Tetragonal SrZnW2O8 from first principles

This crystal was modelled from BaWO4 (C2/c) by replacing 50% of the Ba by Sr in an ordered pattern, then replacing Ba by Zn.

Method
The geometry is from r2SCAN (our DFT code, 500 eV cutoff) under symmetry constraints. Single-point runs followed with the hybrid HSE06 (VASP). Values from PBEsol (our DFT code) follow a separate relaxation.

Computing times, on virtual CPUs of a shared AMD EPYC server
Method | k-points | One run
r2SCAN (our DFT code) | 6×6×6 | 63 s on 1 CPU
PBEsol (our DFT code) | 6×6×6 | 38 s on 1 CPU
r2SCAN-L (VASP) | 6×6×6 | not given
r2SCAN+rVV10 (our DFT code) | 6×6×6 | 44 s on 1 CPU
DD-r2SCANH (our DFT code) | 4×4×4 | 56 s on 2 CPUs
HSE06 (VASP) | 3×3×3 | not given
One run is the wall time to compute the 12-atom cell from scratch, at fixed geometry with those k-points, plus any analysis of its bands, orbitals and charges, which differs between methods. One run of DD-r2SCANH (our DFT code) leaves out the run for its permittivity. Semilocal runs correct the energies, forces and stresses of HSE06 (VASP) for a coarse k-mesh, and a single run's time leaves them out.

A machine-learned potential finds that this structure, once disturbed, distorts and gains at least 59 meV per atom. Spin-orbit coupling is left out of the properties listed below, though the crystal holds W. The HSE06 k-mesh is coarse, which can put its gap about 0.05 eV off.

Structure
data_SrZnW2O8
_symmetry_space_group_name_H-M 'I-4'
_symmetry_Int_Tables_number 82
_cell_length_a 5.234
_cell_length_b 5.234
_cell_length_c 11.152
_cell_angle_alpha 90
_cell_angle_beta 90
_cell_angle_gamma 90
loop_
_atom_site_label
_atom_site_fract_x
_atom_site_fract_y
_atom_site_fract_z
O1 0.2367 0.1692 0.4162
O2 0.1387 0.2535 0.1588
Sr1 0.5 0 0.25
Zn1 0 0 0
W1 0 0.5 0.25
W2 0 0 0.5

Properties
Band gap (eV): r2SCAN gives 3.15, HSE06 gives 4.19, PBEsol gives 2.57
Formation energy (eV/atom): r2SCAN gives −2.385, PBEsol gives −2.224
Volume per atom (Å³): r2SCAN gives 12.73, PBEsol gives 12.53
Harmonic-mean electron mass (m_e): r2SCAN gives 0.910, HSE06 gives 0.890, PBEsol gives 0.823

In r2SCAN the valence edge is mainly O p; the conduction edge is mainly W d and Zn s. The hybrid DD-r2SCANH in our DFT code disagrees on the band gap, giving 5.31 eV.

Stability
At 0 K, r2SCAN finds it unstable, with imaginary vibration at the zone centre (down to 87i cm⁻¹).